Relaxed structures: TbAl2Ge2

Films of TbAl2Ge2 with (11-20) faces were cut to different thicknesses. Each has the bulk's composition, and bare surfaces. The in-plane lattice was held at the bulk's, and all atoms relaxed.

TbAl2Ge2 (P-3m1), spin-polarized, relaxed in PBEsol (our DFT code):
{"group": "P-3m1", "cell": {"a": 4.213, "c": 6.64}, "sites": [["Al", "2d", "1/3", "2/3", 0.3573], ["Ge", "2d", "1/3", "2/3", 0.7451], ["Tb", "1a", 0, 0, 0]]}

TbAl2Ge2 (P-3m1), spin-polarized, relaxed in r2SCAN (VASP):
{"group": "P-3m1", "cell": {"a": 4.215, "c": 6.764}, "sites": [["Al", "2d", "1/3", "2/3", 0.3608], ["Ge", "2d", "1/3", "2/3", 0.7402], ["Tb", "1a", 0, 0, 0]]}

The (11-20) surface of TbAl2Ge2 (P-3m1), 4.2 Å film, spin-polarized, relaxed in PBEsol (our DFT code):
10
Lattice="6.6396 0 0 0 7.2967 0 0 0 15.1061" pbc="T T F"
Ge 1.723 1.341 6.278
Ge 4.917 5.956 6.278
Al 4.199 1.076 6.709
Al 2.441 6.221 6.709
Tb 0 3.648 6.892
Tb 0 0 8.214
Al 2.441 2.572 8.397
Al 4.199 4.724 8.397
Ge 4.917 2.307 8.828
Ge 1.723 4.989 8.828

The (11-20) surface of TbAl2Ge2 (P-3m1), 4.2 Å film, spin-polarized, relaxed in r2SCAN (our DFT code):
10
Lattice="6.6997 0 0 0 7.3424 0 0 0 15.1061" pbc="T T F"
Ge 1.765 1.346 6.289
Ge 4.935 5.997 6.289
Al 4.222 1.072 6.711
Al 2.478 6.27 6.711
Tb 0 3.671 6.898
Tb 0 0 8.208
Al 2.478 2.599 8.395
Al 4.222 4.744 8.395
Ge 4.935 2.325 8.818
Ge 1.765 5.017 8.818

The (11-20) surface of TbAl2Ge2 (P-3m1), 8.4 Å film, spin-polarized, relaxed in PBEsol (our DFT code):
20
Lattice="6.6396 0 0 0 7.2967 0 0 0 19.3182" pbc="T T F"
Ge 1.73 1.344 6.304
Ge 4.91 5.953 6.304
Al 4.214 1.075 6.661
Tb 0 3.648 6.71
Al 2.425 6.222 6.661
Tb 0 0 8.458
Al 2.373 2.403 8.538
Al 4.266 4.894 8.538
Ge 4.974 2.452 8.681
Ge 1.666 4.845 8.681
Ge 1.666 1.196 10.637
Ge 4.974 6.1 10.637
Al 4.266 1.246 10.78
Al 2.373 6.051 10.78
Tb 0 3.648 10.86
Tb 0 0 12.608
Al 2.425 2.574 12.657
Al 4.214 4.723 12.657
Ge 4.91 2.304 13.014
Ge 1.73 4.992 13.014
